Crystal record: Al4B3As7 (Imm2)

The starting structure is that of AlAs (F-43m), with 3/7 of the Al replaced by B in one ordered arrangement.

How was it computed?
The geometry is from r2SCAN (VASP, 520 eV cutoff) under symmetry constraints. Single-point runs followed with the hybrid HSE06 (VASP). Values from PBEsol (VASP) follow a separate relaxation.

Computing times, on virtual CPUs of a shared AMD EPYC server
Method | k-points | One run
r2SCAN (VASP) | 6×6×6 | 4 min on 4 CPUs
PBEsol (VASP) | 6×6×6 | 5.2 min on 1 CPU
SCAN (VASP) | 6×6×6 | 6.6 min on 2 CPUs
TASK (VASP) | 6×6×6 | 3.6 min on 2 CPUs
PBE0-1/3 (VASP) | 4×4×4 | 13 min on 16 CPUs
HSE06 (VASP) | 4×4×4 | 10 min on 16 CPUs
One run is the wall time to compute the 14-atom cell from scratch, at fixed geometry with those k-points, plus any analysis of its bands, orbitals and charges, which differs between methods.

What does the calculation predict?
Property | Method and value
Band gap (eV) | r2SCAN gives 1.00, HSE06 gives 1.40, PBEsol gives 0.57
Formation energy (eV/atom) | r2SCAN gives −0.226, PBEsol gives −0.094
Volume per atom (Å³) | r2SCAN gives 18.68, PBEsol gives 18.59
Bulk modulus (GPa) | r2SCAN gives 94, PBEsol gives 91

In r2SCAN the valence edge is mainly As p; the conduction edge is mainly B p and As s. PBE0-1/3 typically makes a semiconductor's gap 1.1 eV too wide. The hybrid PBE0-1/3 in the program VASP disagrees on the band gap, giving 2.52 eV.

What is known of its stability?
At 0 K, PBEsol finds no imaginary vibration at the zone centre.

Where are the atoms?
The crystal is orthorhombic (Imm2). Its primitive cell in extended XYZ format, in Å:
14
Lattice="-3.7092 0 0 0 0 -5.4265 1.8546 -12.996 -2.7133" pbc="T T T"
B 0 -9.433 -5.442
B -1.855 0 -2.713
B -1.855 -3.563 -2.729
Al -1.855 -11.14 -2.705
Al 0 -1.856 -5.419
Al 0 -5.572 -5.441
Al -1.855 -7.424 -2.728
As -1.855 -9.29 -4.291
As 0 -11.214 -6.583
As 0 0 -1.551
As -1.855 -1.782 -3.87
As 0 -3.706 -1.578
As -1.855 -5.29 -3.929
As 0 -7.706 -6.643